Relaxed structures: PdCu

In PdCu, every Cu atom was replaced by Al or Ag. Each began in the structure of PdCu, and the atoms and the lattice relaxed within its symmetry.

PdAl (Pm-3m), relaxed in OFR2 (VASP):
{"group": "Pm-3m", "cell": {"a": 3.041}, "sites": [["Al", "1b", 0.5, 0.5, 0.5], ["Pd", "1a", 0, 0, 0]]}

PdAg (Pm-3m), relaxed in r2SCAN (VASP):
{"group": "Pm-3m", "cell": {"a": 3.188}, "sites": [["Ag", "1b", 0.5, 0.5, 0.5], ["Pd", "1a", 0, 0, 0]]}

PdAg (Pm-3m), relaxed in PBEsol (VASP):
{"group": "Pm-3m", "cell": {"a": 3.149}, "sites": [["Ag", "1b", 0.5, 0.5, 0.5], ["Pd", "1a", 0, 0, 0]]}

PdAg (Pm-3m), relaxed in LDA (Quantum ESPRESSO):
{"group": "Pm-3m", "cell": {"a": 3.117}, "sites": [["Ag", "1b", 0.5, 0.5, 0.5], ["Pd", "1a", 0, 0, 0]]}

PdAg (Pm-3m), relaxed in OFR2 (VASP):
{"group": "Pm-3m", "cell": {"a": 3.158}, "sites": [["Ag", "1b", 0.5, 0.5, 0.5], ["Pd", "1a", 0, 0, 0]]}

PdAl (Pm-3m), held on the lattice of PdCu, relaxed in r2SCAN (VASP):
{"group": "Pm-3m", "cell": {"a": 2.984}, "sites": [["Al", "1b", 0.5, 0.5, 0.5], ["Pd", "1a", 0, 0, 0]]}

PdAl (Pm-3m), held on the lattice of PdCu, relaxed in LDA (Quantum ESPRESSO):
{"group": "Pm-3m", "cell": {"a": 2.929}, "sites": [["Al", "1b", 0.5, 0.5, 0.5], ["Pd", "1a", 0, 0, 0]]}

PdAl (Pm-3m), held on the lattice of PdCu, relaxed in OFR2 (VASP):
{"group": "Pm-3m", "cell": {"a": 2.964}, "sites": [["Al", "1b", 0.5, 0.5, 0.5], ["Pd", "1a", 0, 0, 0]]}
